Relaxed structures: Fe5Ni6Cu

Films of Fe5Ni6Cu with (010) faces were cut to different thicknesses. Each has the bulk's composition, and bare surfaces. Indices refer to the conventional cell of the ordered crystal (Cmmm). On the tetragonal axes of the simpler crystal in which Fe and Cu aren't told apart, (010) is of the type {110}. The in-plane lattice was held at the bulk's, and all atoms relaxed.

Fe5Ni6Cu (Cmmm), spin-polarized, relaxed in r2SCAN:
{"group": "Cmmm", "cell": {"a": 3.59, "b": 10.813, "c": 6.919}, "sites": [["Cu", "2d", 0, 0, 0.5], ["Fe", "2a", 0, 0, 0], ["Fe", "4i", 0, 0.3307, 0], ["Fe", "4j", 0, 0.3384, 0.5], ["Ni", "4l", 0, 0.5, 0.2498], ["Ni", "8n", 0, 0.1677, 0.2557]]}

The (010) surface of Fe5Ni6Cu (Cmmm), 5.3 Å film, spin-polarized, relaxed in PBEsol:
12
Lattice="7.0125 0 0 0 3.5017 0 0 0 16.5382" pbc="T T F"
Fe 0 0 6.517
Fe 3.506 0 6.476
Ni 1.765 1.751 6.575
Ni 5.248 1.751 6.575
Ni 1.77 0 8.269
Ni 5.243 0 8.269
Fe 0 1.751 8.269
Cu 3.506 1.751 8.269
Fe 0 0 10.021
Ni 1.765 1.751 9.963
Ni 5.248 1.751 9.963
Fe 3.506 0 10.062

The (010) surface of Fe5Ni6Cu (Cmmm), 5.3 Å film, spin-polarized, relaxed in r2SCAN:
12
Lattice="6.9185 0 0 0 3.5897 0 0 0 16.5382" pbc="T T F"
Fe 3.459 0 6.394
Fe 0 0 6.467
Ni 1.746 1.795 6.553
Ni 5.173 1.795 6.553
Ni 1.774 0 8.269
Ni 5.144 0 8.269
Fe 0 1.795 8.269
Cu 3.459 1.795 8.269
Ni 1.746 1.795 9.985
Ni 5.173 1.795 9.985
Fe 0 0 10.071
Fe 3.459 0 10.145

The (010) surface of Fe5Ni6Cu (Cmmm), 10.5 Å film, spin-polarized, relaxed in PBEsol:
24
Lattice="7.0125 0 0 0 3.5017 0 0 0 21.8085" pbc="T T F"
Fe 0 0 6.5
Fe 3.506 0 6.488
Ni 1.777 1.751 6.578
Ni 5.235 1.751 6.578
Ni 1.757 0 8.257
Ni 5.255 0 8.257
Fe 0 1.751 8.256
Cu 3.506 1.751 8.276
Fe 0 0 10.026
Fe 3.506 0 10.048
Ni 1.741 1.751 10.034
Ni 5.271 1.751 10.034
Ni 1.741 0 11.775
Ni 5.271 0 11.775
Fe 0 1.751 11.783
Fe 3.506 1.751 11.76
Cu 3.506 0 13.533
Fe 0 0 13.552
Ni 1.757 1.751 13.552
Ni 5.255 1.751 13.552
Ni 1.777 0 15.23
Ni 5.235 0 15.23
Fe 0 1.751 15.309
Fe 3.506 1.751 15.321

The (010) surface of Fe5Ni6Cu (Cmmm), 10.5 Å film, spin-polarized, relaxed in r2SCAN:
24
Lattice="6.9185 0 0 0 3.5897 0 0 0 21.8085" pbc="T T F"
Fe 0 0 6.294
Fe 3.459 0 6.354
Ni 1.706 1.795 6.5
Ni 5.213 1.795 6.5
Ni 1.716 0 8.19
Ni 5.202 0 8.19
Cu 3.459 1.795 8.164
Fe 0 1.795 8.256
Fe 3.459 0 9.938
Ni 1.784 1.795 10.013
Ni 5.135 1.795 10.013
Fe 0 0 10.051
Ni 1.784 0 11.795
Ni 5.135 0 11.795
Fe 0 1.795 11.757
Fe 3.459 1.795 11.871
Fe 0 0 13.553
Cu 3.459 0 13.645
Ni 1.716 1.795 13.619
Ni 5.202 1.795 13.619
Ni 1.706 0 15.309
Ni 5.213 0 15.309
Fe 0 1.795 15.515
Fe 3.459 1.795 15.455

The (010) surface of Fe5Ni6Cu (Cmmm), 15.8 Å film, spin-polarized, relaxed in PBEsol:
36
Lattice="7.0125 0 0 0 3.5017 0 0 0 27.0789" pbc="T T F"
Fe 0 0 6.495
Fe 3.506 0 6.49
Ni 1.775 1.751 6.581
Ni 5.237 1.751 6.581
Ni 1.756 0 8.26
Ni 5.256 0 8.26
Fe 0 1.751 8.259
Cu 3.506 1.751 8.277
Fe 0 0 10.029
Fe 3.506 0 10.048
Ni 1.744 1.751 10.035
Ni 5.268 1.751 10.035
Ni 1.743 0 11.775
Ni 5.27 0 11.775
Fe 0 1.751 11.773
Fe 3.506 1.751 11.773
Fe 0 0 13.539
Cu 3.506 0 13.539
Ni 1.753 1.751 13.539
Ni 5.26 1.751 13.539
Ni 1.743 0 15.304
Ni 5.27 0 15.304
Fe 0 1.751 15.306
Fe 3.506 1.751 15.306
Fe 0 0 17.05
Fe 3.506 0 17.031
Ni 1.744 1.751 17.044
Ni 5.268 1.751 17.044
Ni 1.756 0 18.819
Ni 5.256 0 18.819
Fe 0 1.751 18.82
Cu 3.506 1.751 18.802
Ni 1.775 1.751 20.498
Ni 5.237 1.751 20.498
Fe 0 0 20.584
Fe 3.506 0 20.589

The (010) surface of Fe5Ni6Cu (Cmmm), 15.8 Å film, spin-polarized, relaxed in r2SCAN:
36
Lattice="6.9185 0 0 0 3.5897 0 0 0 27.0789" pbc="T T F"
Fe 0 0 6.23
Fe 3.459 0 6.292
Ni 1.706 1.795 6.436
Ni 5.212 1.795 6.436
Ni 1.716 0 8.125
Ni 5.203 0 8.125
Cu 3.459 1.795 8.099
Fe 0 1.795 8.188
Fe 3.459 0 9.869
Ni 1.778 1.795 9.945
Ni 5.141 1.795 9.945
Fe 0 0 9.984
Ni 1.773 0 11.725
Ni 5.145 0 11.725
Fe 0 1.795 11.709
Fe 3.459 1.795 11.786
Fe 0 0 13.539
Cu 3.459 0 13.539
Ni 1.73 1.795 13.539
Ni 5.188 1.795 13.539
Fe 3.459 1.795 15.293
Ni 1.773 0 15.354
Ni 5.145 0 15.354
Fe 0 1.795 15.369
Fe 0 0 17.095
Ni 1.778 1.795 17.134
Ni 5.141 1.795 17.134
Fe 3.459 0 17.21
Fe 0 1.795 18.891
Ni 1.716 0 18.954
Ni 5.203 0 18.954
Cu 3.459 1.795 18.98
Ni 1.706 1.795 20.642
Ni 5.212 1.795 20.642
Fe 0 0 20.849
Fe 3.459 0 20.787
